SnZnHg2S4 (P-42m)

SnZnHg2S4 was derived from MgHg3S4 (P-43m) by replacing Mg by Sn, then replacing 33.3% of the Hg by Zn in an ordered pattern.

Method
Structure relaxed by r2SCAN in our DFT code. Also run on that structure: G0W0@r2SCAN (VASP). Relaxed separately: PBEsol (our DFT code).

Computing times, on virtual CPUs of a shared AMD EPYC server
Method | k-points | One run
r2SCAN (our DFT code) | 6×6×6 | 82 s on 1 CPU
r2SCAN (GPAW) | 6×6×6 | not given
PBEsol (our DFT code) | 6×6×6 | 53 s on 1 CPU
r2SCAN+rVV10 (VASP) | 6×6×6 | not given
HSE06 (our DFT code) | 6×6×6 | 71 s on 6 CPUs
HISS+SOC (our DFT code) | 6×6×6 | 4 min on 16 CPUs
G0W0@r2SCAN (VASP) | 2×2×2 | not given
evGW0@PBEsol (VASP) | 2×2×2 | not given
One run is the wall time to compute the 8-atom cell from scratch, at fixed geometry with those k-points, plus any analysis of its bands, orbitals and charges, which differs between methods.

A machine-learned potential finds that this structure, once disturbed, distorts and gains at least 17 meV per atom. The G0W0@r2SCAN gap is rough, as its basis and k-mesh aren't fully converged. Spin-orbit coupling is left out of the properties listed below, though the crystal holds Hg. The formation energy's elemental references include the S8 molecule.

Structure
data_SnZnHg2S4
_symmetry_space_group_name_H-M 'P-42m'
_symmetry_Int_Tables_number 111
_cell_length_a 6.031
_cell_length_b 6.031
_cell_length_c 5.692
_cell_angle_alpha 90
_cell_angle_beta 90
_cell_angle_gamma 90
loop_
_atom_site_label
_atom_site_fract_x
_atom_site_fract_y
_atom_site_fract_z
Sn1 0 0 0
S1 0.2775 0.7225 0.2455
Zn1 0.5 0.5 0
Hg1 0 0.5 0.5

Stability
At 0 K, PBEsol finds it unstable against strain.

Properties
Method | Band gap (eV) | Formation energy (eV/atom) | Volume per atom (Å³) | Harmonic-mean electron mass (m_e)
r2SCAN | 0.30 | −0.352 | 25.88 | 0.434
G0W0@r2SCAN | 0.82 | n/a | n/a | n/a
PBEsol | 0.16 | −0.303 | 25.24 | n/a

In r2SCAN the gap is indirect; the valence edge is mainly S p and Sn s; the conduction edge is mainly S p and Hg s. The self-consistent evGW0@PBEsol in the program VASP gives a band gap of 0.75 eV. r2SCAN+SOC in our DFT code has no result, as its electronic state failed the program's own checks.